Relaxed structures: Hf5Pd3

In Hf5Pd3, every Pd atom was replaced by Ni, Ag, Pt or Au. Each began in the structure of Hf5Pd3, and the atoms and the lattice relaxed within its symmetry.

Hf5Pd3 (P4/mmm), relaxed in PBEsol (VASP):
{"group": "P4/mmm", "cell": {"a": 3.228, "c": 14.207}, "sites": [["Hf", "1a", 0, 0, 0], ["Hf", "2g", 0, 0, 0.2404], ["Hf", "2h", 0.5, 0.5, 0.3808], ["Pd", "1b", 0, 0, 0.5], ["Pd", "2h", 0.5, 0.5, 0.1178]]}

Hf5Pd3 (P4/mmm), relaxed in BEEF-vdW (VASP):
{"group": "P4/mmm", "cell": {"a": 3.269, "c": 14.558}, "sites": [["Hf", "1a", 0, 0, 0], ["Hf", "2g", 0, 0, 0.2411], ["Hf", "2h", 0.5, 0.5, 0.3797], ["Pd", "1b", 0, 0, 0.5], ["Pd", "2h", 0.5, 0.5, 0.1175]]}

Hf5Ni3 (P4/mmm), relaxed in BEEF-vdW (VASP):
{"group": "P4/mmm", "cell": {"a": 3.187, "c": 13.936}, "sites": [["Hf", "1a", 0, 0, 0], ["Hf", "2g", 0, 0, 0.2323], ["Hf", "2h", 0.5, 0.5, 0.383], ["Ni", "1b", 0, 0, 0.5], ["Ni", "2h", 0.5, 0.5, 0.1086]]}

Hf5Ag3 (P4/mmm), relaxed in PBEsol (VASP):
{"group": "P4/mmm", "cell": {"a": 3.133, "c": 15.939}, "sites": [["Ag", "1b", 0, 0, 0.5], ["Ag", "2h", 0.5, 0.5, 0.1226], ["Hf", "1a", 0, 0, 0], ["Hf", "2g", 0, 0, 0.2478], ["Hf", "2h", 0.5, 0.5, 0.376]]}

Hf5Ag3 (P4/mmm), relaxed in BEEF-vdW (VASP):
{"group": "P4/mmm", "cell": {"a": 3.181, "c": 16.366}, "sites": [["Ag", "1b", 0, 0, 0.5], ["Ag", "2h", 0.5, 0.5, 0.1231], ["Hf", "1a", 0, 0, 0], ["Hf", "2g", 0, 0, 0.2494], ["Hf", "2h", 0.5, 0.5, 0.3748]]}

Hf5Pt3 (P4/mmm), relaxed in PBEsol (VASP):
{"group": "P4/mmm", "cell": {"a": 3.282, "c": 13.789}, "sites": [["Hf", "1a", 0, 0, 0], ["Hf", "2g", 0, 0, 0.2393], ["Hf", "2h", 0.5, 0.5, 0.3811], ["Pt", "1b", 0, 0, 0.5], ["Pt", "2h", 0.5, 0.5, 0.1167]]}

Hf5Pt3 (P4/mmm), relaxed in BEEF-vdW (VASP):
{"group": "P4/mmm", "cell": {"a": 3.317, "c": 14.125}, "sites": [["Hf", "1a", 0, 0, 0], ["Hf", "2g", 0, 0, 0.24], ["Hf", "2h", 0.5, 0.5, 0.3807], ["Pt", "1b", 0, 0, 0.5], ["Pt", "2h", 0.5, 0.5, 0.1158]]}

Hf5Au3 (P4/mmm), relaxed in r2SCAN (VASP):
{"group": "P4/mmm", "cell": {"a": 3.232, "c": 15.246}, "sites": [["Au", "1b", 0, 0, 0.5], ["Au", "2h", 0.5, 0.5, 0.1253], ["Hf", "1a", 0, 0, 0], ["Hf", "2g", 0, 0, 0.2432], ["Hf", "2h", 0.5, 0.5, 0.3769]]}

Hf5Au3 (P4/mmm), relaxed in PBEsol (VASP):
{"group": "P4/mmm", "cell": {"a": 3.21, "c": 15.113}, "sites": [["Au", "1b", 0, 0, 0.5], ["Au", "2h", 0.5, 0.5, 0.1251], ["Hf", "1a", 0, 0, 0], ["Hf", "2g", 0, 0, 0.2433], ["Hf", "2h", 0.5, 0.5, 0.3771]]}

Hf5Au3 (P4/mmm), relaxed in BEEF-vdW (VASP):
{"group": "P4/mmm", "cell": {"a": 3.216, "c": 15.845}, "sites": [["Au", "1b", 0, 0, 0.5], ["Au", "2h", 0.5, 0.5, 0.1231], ["Hf", "1a", 0, 0, 0], ["Hf", "2g", 0, 0, 0.2467], ["Hf", "2h", 0.5, 0.5, 0.3769]]}

Hf5Ag3 (P4/mmm), held on the lattice of Hf5Pd3, relaxed in r2SCAN (VASP):
{"group": "P4/mmm", "cell": {"a": 3.261, "c": 14.276}, "sites": [["Ag", "1b", 0, 0, 0.5], ["Ag", "2h", 0.5, 0.5, 0.1221], ["Hf", "1a", 0, 0, 0], ["Hf", "2g", 0, 0, 0.2436], ["Hf", "2h", 0.5, 0.5, 0.3762]]}

Hf5Ag3 (P4/mmm), held on the lattice of Hf5Pd3, relaxed in PBEsol (VASP):
{"group": "P4/mmm", "cell": {"a": 3.228, "c": 14.206}, "sites": [["Ag", "1b", 0, 0, 0.5], ["Ag", "2h", 0.5, 0.5, 0.1228], ["Hf", "1a", 0, 0, 0], ["Hf", "2g", 0, 0, 0.2437], ["Hf", "2h", 0.5, 0.5, 0.3764]]}

Hf5Ag3 (P4/mmm), held on the lattice of Hf5Pd3, relaxed in BEEF-vdW (VASP):
{"group": "P4/mmm", "cell": {"a": 3.269, "c": 14.558}, "sites": [["Ag", "1b", 0, 0, 0.5], ["Ag", "2h", 0.5, 0.5, 0.122], ["Hf", "1a", 0, 0, 0], ["Hf", "2g", 0, 0, 0.2449], ["Hf", "2h", 0.5, 0.5, 0.3757]]}
